Relaxed structures: AlB2N2P

Films of AlB2N2P with (100) faces were cut to different thicknesses. Each has the bulk's composition, and bare surfaces. Indices refer to the conventional cell of the ordered crystal (I-4m2). The in-plane lattice was held at the bulk's, and all atoms relaxed.

AlB2N2P (I-4m2), relaxed in r2SCAN+D3(BJ)-ATM:
{"group": "I-4m2", "cell": {"a": 2.974, "c": 12.617}, "sites": [["Al", "2a", 0, 0, 0], ["B", "4e", 0, 0, 0.3442], ["N", "4f", 0, 0.5, 0.0882], ["P", "2d", 0, 0.5, 0.75]]}

The (100) surface of AlB2N2P (I-4m2), 4.5 Å film, relaxed in r2SCAN:
18
Lattice="2.9809 0 0 0 12.6437 0 0 0 15.969" pbc="T T F"
P 0 9.508 6.205
N 0 1.147 6.512
N 0 5.365 6.633
Al 1.49 6.306 6.617
B 1.49 1.745 6.691
B 1.49 10.44 6.854
P 1.49 3.247 7.985
B 0 4.581 7.985
N 1.49 7.627 7.985
B 0 8.437 7.985
N 1.49 11.434 7.985
Al 0 12.606 7.985
B 1.49 10.44 9.115
B 1.49 1.745 9.278
N 0 5.365 9.336
Al 1.49 6.306 9.352
N 0 1.147 9.457
P 0 9.508 9.764

The (100) surface of AlB2N2P (I-4m2), 4.5 Å film, relaxed in PBEsol:
18
Lattice="2.969 0 0 0 12.6568 0 0 0 15.969" pbc="T T F"
P 0 9.491 6.209
N 0 1.157 6.502
N 0 5.372 6.637
Al 1.484 6.356 6.605
B 1.484 1.713 6.698
B 1.484 10.426 6.871
P 1.484 3.22 7.985
B 0 4.652 7.985
N 1.484 7.656 7.985
B 0 8.457 7.985
N 1.484 11.43 7.985
Al 0 12.63 7.985
B 1.484 10.426 9.098
B 1.484 1.713 9.271
N 0 5.372 9.332
Al 1.484 6.356 9.364
N 0 1.157 9.467
P 0 9.491 9.76

The (100) surface of AlB2N2P (I-4m2), 4.5 Å film, relaxed in r2SCAN+D3(BJ)-ATM:
18
Lattice="2.9737 0 0 0 12.6165 0 0 0 15.969" pbc="T T F"
P 0 9.485 6.204
N 0 1.144 6.511
N 0 5.353 6.632
Al 1.487 6.296 6.616
B 1.487 1.743 6.689
B 1.487 10.416 6.854
P 1.487 3.241 7.985
B 0 4.572 7.985
N 1.487 7.613 7.985
B 0 8.419 7.985
N 1.487 11.407 7.985
Al 0 12.578 7.985
B 1.487 10.416 9.115
B 1.487 1.743 9.28
N 0 5.353 9.337
Al 1.487 6.296 9.353
N 0 1.144 9.458
P 0 9.485 9.765

The (100) surface of AlB2N2P (I-4m2), 5.9 Å film, relaxed in r2SCAN (doubtful: the cells may differ in a second way, such as a distortion that only some of them made, so their differences needn't come from the stated change):
24
Lattice="2.9809 0 0 0 12.6437 0 0 0 17.4535" pbc="T T F"
N 0 1.235 5.3
B 1.49 1.783 5.433
P 1.49 3.29 6.674
N 1.49 11.511 6.735
Al 0 12.529 6.652
B 0 4.403 6.833
N 0 5.759 7.109
B 1.49 10.191 7.126
P 0 9.074 7.401
Al 1.49 6.703 7.548
N 0 1.118 8.168
B 1.49 1.945 8.223
B 0 8.267 9.231
N 1.49 7.44 9.286
Al 0 0.381 9.906
P 1.49 2.752 10.053
B 0 3.869 10.327
N 1.49 12.081 10.344
B 1.49 10.724 10.62
N 0 5.19 10.719
Al 1.49 6.207 10.801
P 0 9.612 10.779
B 0 8.105 12.02
N 1.49 7.556 12.153

The (100) surface of AlB2N2P (I-4m2), 5.9 Å film, relaxed in PBEsol (doubtful: the cells may differ in a second way, such as a distortion that only some of them made, so their differences needn't come from the stated change):
24
Lattice="2.969 0 0 0 12.6568 0 0 0 17.4535" pbc="T T F"
N 0 1.249 5.309
B 1.484 1.786 5.448
P 1.484 3.294 6.685
N 1.484 11.507 6.731
Al 0 12.539 6.652
B 0 4.411 6.842
N 0 5.775 7.097
B 1.484 10.187 7.133
P 0 9.068 7.415
Al 1.484 6.738 7.531
N 0 1.126 8.16
B 1.484 1.934 8.205
B 0 8.262 9.249
N 1.484 7.454 9.294
Al 0 0.409 9.922
P 1.484 2.739 10.039
B 0 3.859 10.32
N 1.484 12.103 10.357
B 1.484 10.739 10.611
N 0 5.179 10.722
Al 1.484 6.21 10.801
P 0 9.623 10.769
B 0 8.114 12.006
N 1.484 7.578 12.144

The (100) surface of AlB2N2P (I-4m2), 5.9 Å film, relaxed in r2SCAN+D3(BJ)-ATM (doubtful: the cells may differ in a second way, such as a distortion that only some of them made, so their differences needn't come from the stated change):
24
Lattice="2.9737 0 0 0 12.6165 0 0 0 17.4535" pbc="T T F"
N 0 1.231 5.294
B 1.487 1.78 5.428
Al 0 12.5 6.648
P 1.487 3.284 6.67
N 1.487 11.483 6.732
B 0 4.396 6.836
N 0 5.749 7.12
B 1.487 10.166 7.134
P 0 9.053 7.415
Al 1.487 6.693 7.558
N 0 1.116 8.157
B 1.487 1.939 8.212
B 0 8.248 9.242
N 1.487 7.424 9.297
Al 0 0.385 9.896
P 1.487 2.745 10.039
B 0 3.858 10.319
N 1.487 12.058 10.333
B 1.487 10.704 10.617
N 0 5.175 10.721
Al 1.487 6.191 10.806
P 0 9.593 10.783
B 0 8.088 12.026
N 1.487 7.54 12.159

The (100) surface of AlB2N2P (I-4m2), 7.4 Å film, relaxed in r2SCAN:
30
Lattice="2.9809 0 0 0 12.6437 0 0 0 18.938" pbc="T T F"
P 0 9.598 6.237
N 0 1.18 6.518
B 1.49 1.789 6.673
N 0 5.266 6.717
Al 1.49 6.167 6.671
B 1.49 10.482 6.979
N 1.49 7.546 7.905
B 0 8.372 7.887
Al 0 12.621 7.932
P 1.49 3.216 7.955
B 0 4.422 8.037
N 1.49 11.496 8.075
N 0 1.066 9.469
B 1.49 1.929 9.469
N 0 5.269 9.469
Al 1.49 6.417 9.469
P 0 9.474 9.469
B 1.49 10.669 9.469
B 0 4.422 10.901
N 1.49 11.496 10.863
P 1.49 3.216 10.983
N 1.49 7.546 11.033
Al 0 12.621 11.006
B 0 8.372 11.051
B 1.49 10.482 11.959
N 0 5.266 12.221
B 1.49 1.789 12.265
Al 1.49 6.167 12.267
N 0 1.18 12.421
P 0 9.598 12.701

The (100) surface of AlB2N2P (I-4m2), 7.4 Å film, relaxed in PBEsol:
30
Lattice="2.969 0 0 0 12.6568 0 0 0 18.938" pbc="T T F"
P 0 9.592 6.241
N 0 1.189 6.495
B 1.484 1.767 6.657
N 0 5.264 6.738
Al 1.484 6.194 6.669
B 1.484 10.481 6.992
P 1.484 3.195 7.946
N 1.484 7.574 7.908
B 0 8.388 7.893
Al 0 12.647 7.921
B 0 4.446 8.051
N 1.484 11.5 8.079
N 0 1.081 9.469
B 1.484 1.916 9.469
N 0 5.249 9.469
Al 1.484 6.436 9.469
P 0 9.491 9.469
B 1.484 10.695 9.469
B 0 4.446 10.887
N 1.484 11.5 10.859
P 1.484 3.195 10.992
N 1.484 7.574 11.03
B 0 8.388 11.045
Al 0 12.647 11.017
B 1.484 10.481 11.946
N 0 5.264 12.2
B 1.484 1.767 12.281
Al 1.484 6.194 12.269
N 0 1.189 12.443
P 0 9.592 12.697

The (100) surface of AlB2N2P (I-4m2), 7.4 Å film, relaxed in r2SCAN+D3(BJ)-ATM:
30
Lattice="2.9737 0 0 0 12.6165 0 0 0 18.938" pbc="T T F"
P 0 9.574 6.24
N 0 1.178 6.518
B 1.487 1.787 6.673
N 0 5.252 6.718
Al 1.487 6.156 6.672
B 1.487 10.458 6.98
N 1.487 7.531 7.908
B 0 8.354 7.89
Al 0 12.595 7.934
P 1.487 3.21 7.959
B 0 4.414 8.04
N 1.487 11.471 8.077
N 0 1.064 9.469
B 1.487 1.924 9.469
N 0 5.259 9.469
Al 1.487 6.405 9.469
P 0 9.454 9.469
B 1.487 10.647 9.469
B 0 4.414 10.898
N 1.487 11.471 10.861
P 1.487 3.21 10.979
N 1.487 7.531 11.03
B 0 8.354 11.048
Al 0 12.595 11.004
B 1.487 10.458 11.958
N 0 5.252 12.22
B 1.487 1.787 12.265
Al 1.487 6.156 12.266
N 0 1.178 12.42
P 0 9.574 12.699

The (100) surface of AlB2N2P (I-4m2), 8.9 Å film, relaxed in r2SCAN:
36
Lattice="2.9809 0 0 0 12.6437 0 0 0 20.4225" pbc="T T F"
P 0 9.583 6.317
N 0 1.108 6.489
B 1.49 1.723 6.605
N 0 5.356 6.697
Al 1.49 6.266 6.675
B 1.49 10.453 7.075
P 1.49 3.217 7.809
B 0 4.425 7.933
Al 0 12.565 7.924
N 1.49 7.574 7.982
B 0 8.402 7.989
N 1.49 11.462 8.163
B 1.49 1.942 9.336
N 0 1.093 9.393
N 0 5.241 9.44
Al 1.49 6.379 9.479
P 0 9.485 9.597
B 1.49 10.68 9.663
P 1.49 3.164 10.825
B 0 4.358 10.76
Al 0 0.057 10.943
N 1.49 7.415 11.03
N 1.49 11.563 10.982
B 0 8.264 11.086
N 0 5.14 12.259
N 0 1.252 12.441
B 1.49 2.08 12.433
Al 1.49 6.243 12.498
B 1.49 10.747 12.489
P 0 9.539 12.613
B 0 4.132 13.348
N 1.49 11.677 13.726
Al 0 12.588 13.747
B 0 8.045 13.818
N 1.49 7.429 13.934
P 1.49 3.261 14.106

The (100) surface of AlB2N2P (I-4m2), 8.9 Å film, relaxed in PBEsol:
36
Lattice="2.969 0 0 0 12.6568 0 0 0 20.4225" pbc="T T F"
P 0 9.581 6.322
N 0 1.121 6.505
B 1.484 1.725 6.629
N 0 5.356 6.711
Al 1.484 6.289 6.675
B 1.484 10.446 7.097
P 1.484 3.228 7.817
Al 0 12.569 7.926
B 0 4.443 7.962
N 1.484 7.605 7.986
B 0 8.415 8.003
N 1.484 11.453 8.189
B 1.484 1.929 9.329
N 0 1.1 9.391
N 0 5.238 9.435
Al 1.484 6.39 9.475
P 0 9.493 9.612
B 1.484 10.695 9.666
P 1.484 3.164 10.81
B 0 4.366 10.756
Al 0 0.062 10.947
N 1.484 7.428 11.032
N 1.484 11.567 10.987
B 0 8.257 11.093
N 0 5.125 12.234
N 0 1.277 12.437
B 1.484 2.086 12.42
Al 1.484 6.241 12.496
B 1.484 10.771 12.461
P 0 9.556 12.605
B 0 4.117 13.325
N 1.484 11.685 13.711
Al 0 12.617 13.748
B 0 8.054 13.793
N 1.484 7.45 13.918
P 1.484 3.253 14.1

The (100) surface of AlB2N2P (I-4m2), 8.9 Å film, relaxed in r2SCAN+D3(BJ)-ATM:
36
Lattice="2.9737 0 0 0 12.6165 0 0 0 20.4225" pbc="T T F"
P 0 9.556 6.32
N 0 1.106 6.49
B 1.487 1.721 6.607
N 0 5.344 6.699
Al 1.487 6.257 6.679
B 1.487 10.426 7.077
P 1.487 3.211 7.814
B 0 4.418 7.938
Al 0 12.538 7.927
N 1.487 7.558 7.989
B 0 8.383 7.996
N 1.487 11.435 8.165
B 1.487 1.937 9.336
N 0 1.091 9.393
N 0 5.231 9.441
Al 1.487 6.366 9.482
P 0 9.465 9.6
B 1.487 10.657 9.664
P 1.487 3.157 10.822
B 0 4.349 10.759
Al 0 0.058 10.941
N 1.487 7.4 11.03
N 1.487 11.539 10.981
B 0 8.246 11.086
N 0 5.127 12.257
N 0 1.25 12.434
B 1.487 2.075 12.427
Al 1.487 6.23 12.496
B 1.487 10.726 12.484
P 0 9.519 12.609
B 0 4.118 13.346
N 1.487 11.652 13.723
Al 0 12.566 13.744
B 0 8.03 13.816
N 1.487 7.414 13.932
P 1.487 3.248 14.102
